Relaxed structures: YCu6Ge2

One point defect at a time was put into YCu6Ge2: Cu vacancy (14-fold site); H interstitial; B interstitial. The perfect cell has 36 atoms. Its lattice was held, and the atoms relaxed.

YCu6Ge2 (P4/mmm), relaxed in r2SCAN+rVV10:
{"group": "P4/mmm", "cell": {"a": 4.01, "c": 7.979}, "sites": [["Cu", "1b", 0, 0, 0.5], ["Cu", "1d", 0.5, 0.5, 0.5], ["Cu", "4i", 0, 0.5, 0.3175], ["Ge", "2h", 0.5, 0.5, 0.1542], ["Y", "1a", 0, 0, 0]]}

A neutral Cu vacancy (14-fold site) in YCu6Ge2 (P4/mmm), 36-atom cell, relaxed in r2SCAN:
{"group": "I4/mmm", "cell": {"a": 8.054, "c": 16.014}, "sites": [["Cu", "2b", 0, 0, 0.5], ["Cu", "4c", 0, 0.5, 0], ["Cu", "8h", 0.2448, 0.2448, 0.5], ["Cu", "16n", 0, 0.2455, 0.0863], ["Cu", "16n", 0, 0.2495, 0.4075], ["Ge", "4e", 0, 0, 0.1693], ["Ge", "4e", 0, 0, 0.3247], ["Ge", "8g", 0, 0.5, 0.1722], ["Y", "8f", 0.25, 0.25, 0.25]]}

A neutral Cu vacancy (14-fold site) in YCu6Ge2 (P4/mmm), 36-atom cell, relaxed in PBEsol:
{"group": "I4/mmm", "cell": {"a": 7.975, "c": 16.036}, "sites": [["Cu", "2b", 0, 0, 0.5], ["Cu", "4c", 0, 0.5, 0], ["Cu", "8h", 0.2442, 0.2442, 0.5], ["Cu", "16n", 0, 0.2451, 0.0866], ["Cu", "16n", 0, 0.2493, 0.4066], ["Ge", "4e", 0, 0, 0.1701], ["Ge", "4e", 0, 0, 0.3239], ["Ge", "8g", 0, 0.5, 0.1726], ["Y", "8f", 0.25, 0.25, 0.25]]}

A neutral Cu vacancy (14-fold site) in YCu6Ge2 (P4/mmm), 36-atom cell, relaxed in r2SCAN+rVV10:
{"group": "I4/mmm", "cell": {"a": 8.02, "c": 15.958}, "sites": [["Cu", "2b", 0, 0, 0.5], ["Cu", "4c", 0, 0.5, 0], ["Cu", "8h", 0.2448, 0.2448, 0.5], ["Cu", "16n", 0, 0.2451, 0.0862], ["Cu", "16n", 0, 0.2495, 0.4075], ["Ge", "4e", 0, 0, 0.1696], ["Ge", "4e", 0, 0, 0.3247], ["Ge", "8g", 0, 0.5, 0.1722], ["Y", "8f", 0.25, 0.25, 0.25]]}

A neutral H interstitial in YCu6Ge2 (P4/mmm), 36-atom cell, relaxed in r2SCAN:
{"group": "I4mm", "cell": {"a": 8.054, "c": 16.014}, "sites": [["Cu", "2a", 0, 0, 0.2517], ["Cu", "2a", 0, 0, 0.756], ["Cu", "4b", 0, 0.5, 0.2478], ["Cu", "8c", 0.2493, 0.2493, 0.2505], ["Cu", "8d", 0, 0.2468, 0.6581], ["Cu", "8d", 0, 0.2483, 0.1594], ["Cu", "8d", 0, 0.2522, 0.3417], ["Cu", "8d", 0, 0.2548, 0.8416], ["Ge", "8c", 0.2476, 0.2476, 0.0767], ["Ge", "8c", 0.2495, 0.2495, 0.4229], ["H", "2a", 0, 0, 0.6503], ["Y", "2a", 0, 0, 0.5009], ["Y", "2a", 0, 0, 0.9977], ["Y", "4b", 0, 0.5, 0.001]]}

A neutral H interstitial in YCu6Ge2 (P4/mmm), 36-atom cell, relaxed in PBEsol:
{"group": "I4mm", "cell": {"a": 7.975, "c": 16.036}, "sites": [["Cu", "2a", 0, 0, 0.2515], ["Cu", "2a", 0, 0, 0.7559], ["Cu", "4b", 0, 0.5, 0.248], ["Cu", "8c", 0.2494, 0.2494, 0.2505], ["Cu", "8d", 0, 0.2472, 0.6575], ["Cu", "8d", 0, 0.2485, 0.1587], ["Cu", "8d", 0, 0.2519, 0.3423], ["Cu", "8d", 0, 0.2549, 0.8424], ["Ge", "8c", 0.2478, 0.2478, 0.0761], ["Ge", "8c", 0.2496, 0.2496, 0.4236], ["H", "2a", 0, 0, 0.6499], ["Y", "2a", 0, 0, 0.5005], ["Y", "2a", 0, 0, 0.998], ["Y", "4b", 0, 0.5, 0.0009]]}

A neutral H interstitial in YCu6Ge2 (P4/mmm), 36-atom cell, relaxed in r2SCAN+rVV10:
{"group": "I4mm", "cell": {"a": 8.02, "c": 15.958}, "sites": [["Cu", "2a", 0, 0, 0.2517], ["Cu", "2a", 0, 0, 0.7562], ["Cu", "4b", 0, 0.5, 0.2478], ["Cu", "8c", 0.2493, 0.2493, 0.2505], ["Cu", "8d", 0, 0.247, 0.6582], ["Cu", "8d", 0, 0.2483, 0.1594], ["Cu", "8d", 0, 0.2521, 0.3416], ["Cu", "8d", 0, 0.255, 0.8416], ["Ge", "8c", 0.2477, 0.2477, 0.0766], ["Ge", "8c", 0.2496, 0.2496, 0.423], ["H", "2a", 0, 0, 0.6502], ["Y", "2a", 0, 0, 0.5007], ["Y", "2a", 0, 0, 0.9977], ["Y", "4b", 0, 0.5, 0.001]]}

A neutral B interstitial in YCu6Ge2 (P4/mmm), 36-atom cell, relaxed in r2SCAN:
37
Lattice="8.0539 0 0 0 -8.0539 0 -4.027 -4.027 -8.007" pbc="T T T"
Y 4.03 -8.124 -7.98
Y 0.003 -4.097 -7.955
Y 0.002 -8.086 -7.915
Ge -1.993 -10.087 -6.855
Ge 1.856 -10.139 -6.786
Ge -2.021 -6.02 -6.677
Ge 2.1 -6.226 -6.63
Cu 3.994 -10.147 -5.798
Cu -1.81 -8.071 -5.49
Cu 0.041 -6.086 -5.476
Cu 1.97 -4.128 -5.526
Cu 4.068 -5.714 -5.364
Cu -2.057 -3.957 -5.375
Cu -0.166 -10.145 -5.349
Cu 2.301 -8.258 -5.301
Cu 5.731 -9.926 -3.964
B 3.606 -9.482 -3.964
Cu 0.157 -8.072 -3.964
Cu 4.337 -7.679 -3.964
Cu 2.03 -6.109 -3.964
Cu -1.89 -6.015 -3.964
Cu 0.012 -4.15 -3.964
Cu 3.899 -3.717 -3.964
Cu 1.785 -2.269 -3.964
Cu 2.301 -8.258 -2.626
Cu 4.068 -5.714 -2.563
Cu 5.997 -3.957 -2.552
Cu -0.166 -2.091 -2.578
Cu 0.041 -6.086 -2.451
Cu 6.244 -8.071 -2.438
Cu 1.97 -4.128 -2.401
Cu 3.994 -2.093 -2.13
Ge 2.1 -6.226 -1.298
Ge 6.033 -6.02 -1.25
Ge 1.856 -2.085 -1.141
Ge 6.061 -2.033 -1.072
Y 0.002 -0.032 -0.012

A neutral B interstitial in YCu6Ge2 (P4/mmm), 36-atom cell, relaxed in PBEsol:
37
Lattice="7.9746 0 0 0 -7.9746 0 -3.9873 -3.9873 -8.0181" pbc="T T T"
Y 3.998 -8.045 -7.992
Y 0.01 -4.058 -7.965
Y 0 -8.001 -7.93
Ge -1.959 -9.998 -6.884
Ge 1.836 -10.027 -6.798
Ge -2.006 -5.951 -6.704
Ge 2.089 -6.173 -6.642
Cu 3.968 -10.036 -5.812
Cu 1.951 -4.082 -5.554
Cu -1.818 -7.996 -5.533
Cu 0.039 -6.027 -5.507
Cu -0.16 -10.042 -5.37
Cu 4.032 -5.658 -5.37
Cu -2.03 -3.917 -5.384
Cu 2.262 -8.176 -5.3
Cu 5.694 -9.822 -3.969
B 3.574 -9.42 -3.969
Cu 0.119 -7.985 -3.969
Cu 4.292 -7.614 -3.969
Cu -1.859 -5.97 -3.969
Cu 2.001 -6.037 -3.969
Cu 0.018 -4.117 -3.969
Cu 3.858 -3.675 -3.969
Cu 1.757 -2.255 -3.969
Cu 2.262 -8.176 -2.638
Cu 4.032 -5.658 -2.569
Cu 5.944 -3.917 -2.554
Cu -0.16 -2.068 -2.569
Cu 6.157 -7.996 -2.405
Cu 0.039 -6.027 -2.431
Cu 1.951 -4.082 -2.384
Cu 3.968 -2.062 -2.127
Ge 2.089 -6.173 -1.297
Ge 5.969 -5.951 -1.235
Ge 1.836 -2.052 -1.14
Ge 6.016 -2.023 -1.054
Y 0 -0.026 -0.009

A neutral B interstitial in YCu6Ge2 (P4/mmm), 36-atom cell, relaxed in r2SCAN+rVV10:
37
Lattice="8.0195 0 0 0 -8.0195 0 -4.0098 -4.0098 -7.979" pbc="T T T"
Y 4.013 -8.09 -7.951
Y 0.001 -8.051 -7.887
Y 0.004 -4.08 -7.928
Ge 1.848 -10.094 -6.762
Ge -1.983 -10.045 -6.831
Ge -2.013 -5.996 -6.657
Ge 2.09 -6.198 -6.61
Cu 3.977 -10.109 -5.777
Cu -1.807 -8.038 -5.469
Cu 0.04 -6.059 -5.457
Cu 1.961 -4.109 -5.507
Cu 4.05 -5.69 -5.35
Cu -2.046 -3.942 -5.358
Cu -0.162 -10.1 -5.332
Cu 2.288 -8.219 -5.284
Cu 5.713 -9.888 -3.95
B 3.594 -9.441 -3.95
Cu 0.154 -8.037 -3.95
Cu 4.316 -7.642 -3.95
Cu 2.022 -6.08 -3.95
Cu -1.883 -5.989 -3.95
Cu 0.011 -4.131 -3.95
Cu 3.885 -3.708 -3.95
Cu 1.779 -2.258 -3.95
Cu 2.288 -8.219 -2.616
Cu -0.162 -2.081 -2.567
Cu 4.05 -5.69 -2.549
Cu 5.974 -3.942 -2.542
Cu 6.213 -8.038 -2.43
Cu 0.04 -6.059 -2.443
Cu 1.961 -4.109 -2.393
Cu 3.977 -2.089 -2.123
Ge 2.09 -6.198 -1.29
Ge 6.007 -5.996 -1.242
Ge 1.848 -2.074 -1.138
Ge 6.037 -2.025 -1.068
Y 0.001 -0.031 -0.013
